Relaxed structures: SnO2

The crystal structure of SnO2 was changed from Pbca to anatase or rutile. The composition was held, and the atoms and the lattice relaxed within each structure's symmetry.

SnO2 (Pbca), relaxed in SG4 (VASP):
{"group": "Pbca", "cell": {"a": 5.5, "b": 9.665, "c": 5.763}, "sites": [["O", "8c", 0.0321, 0.235, 0.6218], ["O", "8c", 0.1707, 0.0132, 0.8433], ["Sn", "8c", 0.1407, 0.63, 0.6032]]}

SnO2 (Pbca), relaxed in rSCAN (VASP):
{"group": "Pbca", "cell": {"a": 5.47, "b": 9.619, "c": 5.732}, "sites": [["O", "8c", 0.0319, 0.2347, 0.621], ["O", "8c", 0.1728, 0.0136, 0.8449], ["Sn", "8c", 0.1402, 0.6299, 0.6034]]}

SnO2 (I41/amd), relaxed in r2SCAN (VASP):
{"group": "I4_1/amd", "origin": 2, "cell": {"a": 4.005, "c": 10.228}, "sites": [["O", "8e", 0, 0.25, 0.0786], ["Sn", "4a", 0, 0.25, 0.875]]}

SnO2 (I41/amd), relaxed in SG4 (VASP):
{"group": "I4_1/amd", "origin": 2, "cell": {"a": 4.017, "c": 10.252}, "sites": [["O", "8e", 0, 0.25, 0.078], ["Sn", "4a", 0, 0.25, 0.875]]}

SnO2 (I41/amd), relaxed in rSCAN (VASP):
{"group": "I4_1/amd", "origin": 2, "cell": {"a": 3.994, "c": 10.179}, "sites": [["O", "8e", 0, 0.25, 0.0788], ["Sn", "4a", 0, 0.25, 0.875]]}

SnO2 (P42/mnm), relaxed in r2SCAN (VASP):
{"group": "P4_2/mnm", "cell": {"a": 4.766, "c": 3.208}, "sites": [["O", "4f", 0.1941, 0.8059, 0.5], ["Sn", "2a", 0, 0, 0]]}

SnO2 (P42/mnm), relaxed in SG4 (VASP):
{"group": "P4_2/mnm", "cell": {"a": 4.773, "c": 3.214}, "sites": [["O", "4f", 0.1937, 0.8063, 0.5], ["Sn", "2a", 0, 0, 0]]}

SnO2 (P42/mnm), relaxed in rSCAN (VASP):
{"group": "P4_2/mnm", "cell": {"a": 4.753, "c": 3.196}, "sites": [["O", "4f", 0.1941, 0.8059, 0.5], ["Sn", "2a", 0, 0, 0]]}
